Relaxed structures: Co2PtNi2

Biaxial strain was applied to Co2PtNi2 in the (0001) plane. Positive strain is tensile. The atoms and the rest of the lattice relaxed, so that the only stress is the imposed one.

Co2PtNi2 (R3m), spin-polarized, relaxed in PBEsol (VASP):
{"group": "R3m", "cell": {"a": 2.563, "c": 30.651}, "sites": [["Co", "3a", 0, 0, 0.5989], ["Co", "3a", 0, 0, 0.8047], ["Ni", "3a", 0, 0, 0.2013], ["Ni", "3a", 0, 0, 0.9949], ["Pt", "3a", 0, 0, 0.4002]]}

Co2PtNi2 (R3m), -1.2% biaxial strain in the (0001) plane, spin-polarized, relaxed in PBEsol (VASP):
{"group": "R3m", "cell": {"a": 2.532, "c": 30.882}, "sites": [["Co", "3a", 0, 0, 0.5989], ["Co", "3a", 0, 0, 0.8048], ["Ni", "3a", 0, 0, 0.2013], ["Ni", "3a", 0, 0, 0.9948], ["Pt", "3a", 0, 0, 0.4002]]}

Co2PtNi2 (R3m), +1.2% biaxial strain in the (0001) plane, spin-polarized, relaxed in PBEsol (VASP):
{"group": "R3m", "cell": {"a": 2.594, "c": 30.413}, "sites": [["Co", "3a", 0, 0, 0.599], ["Co", "3a", 0, 0, 0.8046], ["Ni", "3a", 0, 0, 0.2013], ["Ni", "3a", 0, 0, 0.995], ["Pt", "3a", 0, 0, 0.4002]]}

Co2PtNi2 (R3m), +2.4% biaxial strain in the (0001) plane, spin-polarized, relaxed in PBEsol (VASP):
{"group": "R3m", "cell": {"a": 2.624, "c": 30.172}, "sites": [["Co", "3a", 0, 0, 0.599], ["Co", "3a", 0, 0, 0.8045], ["Ni", "3a", 0, 0, 0.2013], ["Ni", "3a", 0, 0, 0.995], ["Pt", "3a", 0, 0, 0.4002]]}

Co2PtNi2 (R3m), +2.4% biaxial strain in the (0001) plane, other dimensions held, spin-polarized, relaxed in PBEsol (VASP):
{"group": "R3m", "cell": {"a": 2.624, "c": 30.652}, "sites": [["Co", "3a", 0, 0, 0.5991], ["Co", "3a", 0, 0, 0.8044], ["Ni", "3a", 0, 0, 0.2012], ["Ni", "3a", 0, 0, 0.995], ["Pt", "3a", 0, 0, 0.4003]]}
